Relaxed structures: Ag2CdGeSeTe3

In Ag2CdGeSeTe3, a fraction x of the Se atoms was replaced by S. Every composition used one cell of 16 atoms with 2 of these sites, and the atoms and the lattice relaxed.

Ag4Cd2Ge2SeSTe6 (Pm), relaxed in PBEsol (GPAW):
{"group": "Pm", "cell": {"a": 7.498, "b": 8.801, "c": 7.528, "beta": 110.06}, "sites": [["Ag", "2c", 0.2188, 0.2384, 0.2764], ["Ag", "2c", 0.7529, 0.2504, 0.7462], ["Cd", "1a", 0.2383, 0, 0.7331], ["Cd", "1b", 0.7589, 0.5, 0.2627], ["Ge", "1a", 0.7594, 0, 0.2569], ["Ge", "1b", 0.2477, 0.5, 0.7483], ["S", "1a", 0.0884, 0, 0.3663], ["Se", "1b", 0.1397, 0.5, 0.4027], ["Te", "1a", 0.6441, 0, 0.8871], ["Te", "1b", 0.6173, 0.5, 0.8616], ["Te", "2c", 0.1326, 0.2627, 0.8874], ["Te", "2c", 0.611, 0.2342, 0.3685]]}

Ag2CdGeSTe3 (Ama2), relaxed in PBEsol (GPAW):
{"group": "Ama2", "cell": {"a": 8.769, "b": 8.525, "c": 12.278}, "sites": [["Ag", "4a", 0, 0, 0.2135], ["Ag", "4a", 0, 0, 0.756], ["Cd", "4b", 0.25, 0.2651, 0.5015], ["Ge", "4b", 0.25, 0.2435, 0.0021], ["S", "4b", 0.25, 0.0233, 0.113], ["Te", "4b", 0.25, 0.4873, 0.1303], ["Te", "8c", 0.0145, 0.2635, 0.8729]]}
